Relaxed structures: FeSi2

In FeSi2, one Fe atom in 8 (site 2 of 2) was replaced by Ag or Au. All runs used one cell of 24 atoms, in which the atoms and the lattice relaxed.

Ag substituting for Fe (site 2 of 2) in FeSi2 (Cmce), 1 in 8, spin-polarized, relaxed in r2SCAN (VASP):
24
Lattice="5.034 -3.9026 0.0643 5.034 3.9026 -0.0643 0 -0.1294 7.8791" pbc="T T T"
Si 3.75 1.808 0.295
Si 6.318 1.808 0.295
Ag 5.034 -2.444 1.428
Si 3.705 -0.168 1.802
Si 6.363 -0.168 1.802
Si 1.334 -0.444 2.188
Si 8.735 -0.444 2.188
Fe 5.034 1.579 2.369
Si 3.686 -2.217 3.782
Si 6.382 -2.217 3.782
Fe 2.8 -0.112 3.942
Fe 7.268 -0.112 3.942
Si 3.772 2.002 4.275
Si 6.296 2.002 4.275
Fe 5.034 -1.674 5.536
Si 1.276 0.174 5.756
Si 8.792 0.174 5.756
Si 3.768 0.228 6.048
Si 6.3 0.228 6.048
Fe 5.034 2.247 6.345
Si 3.648 -1.857 7.415
Si 6.42 -1.857 7.415
Fe 2.226 -0.11 7.87
Fe 7.842 -0.11 7.87

Ag substituting for Fe (site 2 of 2) in FeSi2 (Cmce), 1 in 8, spin-polarized, relaxed in PBEsol (VASP) (doubtful):
24
Lattice="5.028 -3.8998 0.0697 5.028 3.8998 -0.0697 0 -0.1407 7.8464" pbc="T T T"
Si 3.74 1.804 0.293
Si 6.316 1.804 0.293
Ag 5.028 -2.438 1.444
Si 3.698 -0.156 1.818
Si 6.358 -0.156 1.818
Si 1.335 -0.451 2.183
Si 8.721 -0.451 2.183
Fe 5.028 1.602 2.322
Si 3.672 -2.228 3.76
Si 6.384 -2.228 3.76
Fe 2.78 -0.141 3.956
Fe 7.276 -0.141 3.956
Si 3.766 1.97 4.225
Si 6.29 1.97 4.225
Fe 5.028 -1.658 5.5
Si 1.266 0.163 5.727
Si 8.79 0.163 5.727
Si 3.758 0.227 6.025
Si 6.298 0.227 6.025
Fe 5.028 2.247 6.31
Si 3.648 -1.859 7.391
Si 6.408 -1.859 7.391
Fe 2.207 -0.122 7.836
Fe 7.849 -0.122 7.836

Au substituting for Fe (site 2 of 2) in FeSi2 (Cmce), 1 in 8, spin-polarized, relaxed in r2SCAN (VASP):
24
Lattice="5.0376 -3.8985 0.0558 5.0376 3.8985 -0.0558 0 -0.1122 7.8789" pbc="T T T"
Si 3.754 1.8 0.294
Si 6.321 1.8 0.294
Au 5.038 -2.413 1.44
Si 3.701 -0.167 1.813
Si 6.374 -0.167 1.813
Si 1.333 -0.445 2.181
Si 8.742 -0.445 2.181
Fe 5.038 1.578 2.369
Si 3.685 -2.191 3.78
Si 6.39 -2.191 3.78
Fe 2.789 -0.093 3.942
Fe 7.286 -0.093 3.942
Si 3.777 2.012 4.277
Si 6.298 2.012 4.277
Fe 5.038 -1.659 5.531
Si 1.276 0.184 5.754
Si 8.8 0.184 5.754
Si 3.769 0.238 6.047
Si 6.306 0.238 6.047
Fe 5.038 2.25 6.344
Si 3.65 -1.846 7.409
Si 6.426 -1.846 7.409
Fe 2.228 -0.099 7.872
Fe 7.847 -0.099 7.872

Au substituting for Fe (site 2 of 2) in FeSi2 (Cmce), 1 in 8, spin-polarized, relaxed in PBEsol (VASP) (doubtful):
24
Lattice="5.0321 -3.8983 0.0752 5.0321 3.8983 -0.0752 0 -0.1518 7.8475" pbc="T T T"
Si 3.745 1.795 0.284
Si 6.319 1.795 0.284
Au 5.032 -2.415 1.461
Si 3.691 -0.148 1.829
Si 6.374 -0.148 1.829
Si 1.33 -0.458 2.18
Si 8.734 -0.458 2.18
Fe 5.032 1.601 2.305
Si 3.673 -2.218 3.778
Si 6.391 -2.218 3.778
Fe 2.759 -0.143 3.953
Fe 7.305 -0.143 3.953
Si 3.773 1.955 4.212
Si 6.291 1.955 4.212
Fe 5.032 -1.671 5.515
Si 1.263 0.15 5.726
Si 8.801 0.15 5.726
Si 3.757 0.212 6.02
Si 6.307 0.212 6.02
Fe 5.032 2.229 6.303
Si 3.648 -1.868 7.394
Si 6.416 -1.868 7.394
Fe 2.202 -0.136 7.84
Fe 7.862 -0.136 7.84
